Relaxed structures: TaRuCo

Films of TaRuCo with (10-10) faces were cut to different thicknesses. Each has the bulk's composition, and bare surfaces. The in-plane lattice was held at the bulk's, and all atoms relaxed.

TaRuCo (P63/mmc), relaxed in PBEsol:
{"group": "P6_3/mmc", "cell": {"a": 4.21, "c": 5.254}, "sites": [["Co", "2d", "1/3", "2/3", 0.75], ["Ru", "2a", 0, 0, 0], ["Ta", "2c", "1/3", "2/3", 0.25]]}

The (10-10) surface of TaRuCo (P63/mmc), 3.6 Å film, relaxed in PBEsol:
6
Lattice="4.2098 0 0 0 5.2545 0 0 0 15.4311" pbc="T T F"
Co 0 3.941 6.516
Ta 0 1.314 6.74
Ru 2.105 0 7.716
Ru 2.105 2.627 7.716
Ta 0 3.941 8.691
Co 0 1.314 8.915

The (10-10) surface of TaRuCo (P63/mmc), 3.6 Å film, relaxed in r2SCAN:
6
Lattice="4.2232 0 0 0 5.2836 0 0 0 15.4311" pbc="T T F"
Co 0 3.963 6.515
Ta 0 1.321 6.748
Ru 2.112 0 7.716
Ru 2.112 2.642 7.716
Ta 0 3.963 8.683
Co 0 1.321 8.916

The (10-10) surface of TaRuCo (P63/mmc), 7.3 Å film, spin-polarized, relaxed in PBEsol:
12
Lattice="4.2098 0 0 0 5.2545 0 0 0 19.0778" pbc="T T F"
Co 0 3.941 6.582
Ta 0 1.314 6.702
Ru 2.105 2.63 7.709
Ru 2.105 5.251 7.709
Ta 0 3.941 8.915
Co 0 1.314 8.96
Co 2.105 3.941 10.118
Ta 2.105 1.314 10.163
Ru 0 0.003 11.369
Ru 0 2.624 11.369
Ta 2.105 3.941 12.376
Co 2.105 1.314 12.495

The (10-10) surface of TaRuCo (P63/mmc), 7.3 Å film, spin-polarized, relaxed in r2SCAN:
12
Lattice="4.2232 0 0 0 5.2836 0 0 0 19.0778" pbc="T T F"
Co 0 3.963 6.523
Ta 0 1.321 6.71
Ru 2.112 2.647 7.71
Ru 2.112 5.278 7.71
Ta 0 3.963 8.907
Co 0 1.321 8.966
Co 2.112 3.963 10.111
Ta 2.112 1.321 10.171
Ru 0 0.005 11.368
Ru 0 2.637 11.368
Ta 2.112 3.963 12.368
Co 2.112 1.321 12.554

The (10-10) surface of TaRuCo (P63/mmc), 10.9 Å film, spin-polarized, relaxed in PBEsol:
18
Lattice="4.2098 0 0 0 5.2545 0 0 0 22.7245" pbc="T T F"
Co 0 3.941 6.568
Ta 0 1.314 6.708
Ru 2.105 2.632 7.716
Ru 2.105 5.25 7.716
Ta 0 3.941 8.904
Co 0 1.314 8.965
Co 2.105 3.941 10.121
Ta 2.105 1.314 10.171
Ru 0 0 11.362
Ru 0 2.627 11.362
Co 2.105 1.314 12.603
Ta 2.105 3.941 12.553
Ta 0 1.314 13.82
Co 0 3.941 13.759
Ru 2.105 0.005 15.009
Ru 2.105 2.623 15.009
Ta 0 3.941 16.016
Co 0 1.314 16.156

The (10-10) surface of TaRuCo (P63/mmc), 10.9 Å film, spin-polarized, relaxed in r2SCAN:
18
Lattice="4.2232 0 0 0 5.2836 0 0 0 22.7245" pbc="T T F"
Co 0 3.963 6.508
Ta 0 1.321 6.701
Ru 2.112 2.647 7.704
Ru 2.112 5.279 7.704
Ta 0 3.963 8.895
Co 0 1.321 8.955
Co 2.112 3.963 10.111
Ta 2.112 1.321 10.169
Ru 0 0 11.362
Ru 0 2.642 11.362
Co 2.112 1.321 12.614
Ta 2.112 3.963 12.555
Ta 0 1.321 13.83
Co 0 3.963 13.77
Ru 2.112 0.005 15.021
Ru 2.112 2.637 15.021
Ta 0 3.963 16.023
Co 0 1.321 16.216

The (10-10) surface of TaRuCo (P63/mmc), 14.6 Å film, spin-polarized, relaxed in PBEsol:
24
Lattice="4.2098 0 0 0 5.2545 0 0 0 26.3712" pbc="T T F"
Co 0 3.941 6.576
Ta 0 1.314 6.704
Ru 2.105 2.634 7.715
Ru 2.105 5.248 7.715
Ta 0 3.941 8.915
Co 0 1.314 8.96
Co 2.105 3.941 10.132
Ta 2.105 1.314 10.159
Ru 0 2.631 11.366
Ru 0 5.25 11.366
Co 2.105 1.314 12.583
Ta 2.105 3.941 12.565
Ta 0 1.314 13.807
Co 0 3.941 13.788
Ru 2.105 0.004 15.006
Ru 2.105 2.623 15.006
Co 0 1.314 16.239
Ta 0 3.941 16.212
Co 2.105 3.941 17.411
Ta 2.105 1.314 17.457
Ru 0 0.007 18.656
Ru 0 2.62 18.656
Ta 2.105 3.941 19.667
Co 2.105 1.314 19.795

The (10-10) surface of TaRuCo (P63/mmc), 14.6 Å film, spin-polarized, relaxed in r2SCAN:
24
Lattice="4.2232 0 0 0 5.2836 0 0 0 26.3712" pbc="T T F"
Co 0 3.963 6.509
Ta 0 1.321 6.687
Ru 2.112 2.649 7.693
Ru 2.112 5.276 7.693
Co 0 1.321 8.94
Ta 0 3.963 8.901
Ta 2.112 1.321 10.148
Co 2.112 3.963 10.109
Ru 0 2.643 11.355
Ru 0 5.282 11.355
Co 2.112 1.321 12.579
Ta 2.112 3.963 12.559
Ta 0 1.321 13.812
Co 0 3.963 13.792
Ru 2.112 0.001 15.017
Ru 2.112 2.641 15.017
Ta 0 3.963 16.223
Co 0 1.321 16.262
Co 2.112 3.963 17.432
Ta 2.112 1.321 17.47
Ru 0 0.007 18.678
Ru 0 2.635 18.678
Ta 2.112 3.963 19.684
Co 2.112 1.321 19.862
